Computed properties of Mg4Rh3Ni (R-3m)

The starting structure is a calculated one from the Alexandria database (agm005945624).

Our DFT code relaxed the cell in r2SCAN, with our DFT code's soft PAW datasets, plane waves to 500 eV, Gaussian smearing of 0.1 eV. A copy was also relaxed with the hybrid HSE06 (our DFT code) and PBEsol (our DFT code).

Computing times, on virtual CPUs of a shared AMD EPYC server
Method | k-points | One run
r2SCAN (our DFT code) | 10×10×10 | 94 s on 1 CPU
PBEsol (our DFT code) | 10×10×10 | 53 s on 1 CPU
revTPSS (VASP) | 10×10×10 | not given
HSE06 (our DFT code) | 8×8×8 | 1.8 min on 8 CPUs
HSEsol (our DFT code) | 8×8×8 | 62 s on 8 CPUs
PBEsol+DMFT (w2dynamics) | 10×10×10 | not given
One run is the wall time to compute the 8-atom cell from scratch, at fixed geometry with those k-points, plus any analysis of its bands, orbitals and charges, which differs between methods. DMFT's k-points and times are for primitive cells, which can have fewer atoms, and one run covers its bands and all the iterations of its loop.

The properties listed below are for a state with no moment on Ni. The resistivity is only the part that phonons cause in a perfect, ordered crystal, by the Boltzmann equation with harmonic phonons and no thermal expansion. In tests, half of 74 compounds measured 1.1 to 2 times r2SCAN's value, or 1.2 to 2.1 times PBEsol's, in part from their defects. A quarter measured more, carbides often several times as much, and a few about a third less than was computed. The mean over directions is the inverse of the mean conductivity, and is near a polycrystal's value. HSE06 tends to make a metal's bands too wide and its moments too large, so a GGA is often nearer to measurement.

The crystal is trigonal (R-3m). Its primitive cell in extended XYZ format, in Å:
8
Lattice="2.1713 3.7608 0 -2.1713 3.7608 0 0 -2.5072 7.0933" pbc="T T T"
Mg 0 0 2.662
Mg 0 5.014 4.431
Mg 0 2.507 0.89
Mg 0 2.507 6.204
Ni 0 0 0
Rh 0 2.507 3.547
Rh 0 0 5.369
Rh 0 5.014 1.725

Method | Formation energy (eV/atom) | Volume per atom (Å³) | Resistivity from phonons at 300 K (mean over directions), in μΩ cm | Bulk modulus (GPa)
r2SCAN | −0.395 | 14.48 | 5.13 | n/a
HSE06 | −0.531 | 14.44 | n/a | n/a
PBEsol | −0.333 | 14.38 | 5.37 | 120

It has no band gap in r2SCAN. It has none in HSE06 or HSEsol either. Dynamical mean-field theory (PBEsol+DMFT in w2dynamics; U = 8.5 eV and J = 0.93 eV on Ni d; U = 4.5 eV and J = 0.67 eV on Rh d) describes the paramagnet at 600 K. Such results depend on U and J. The paramagnet is a Fermi liquid. It has a mass enhancement of 1.3 and no large unscreened d moment.

At 0 K, r2SCAN finds no imaginary vibration in a supercell of 512 atoms.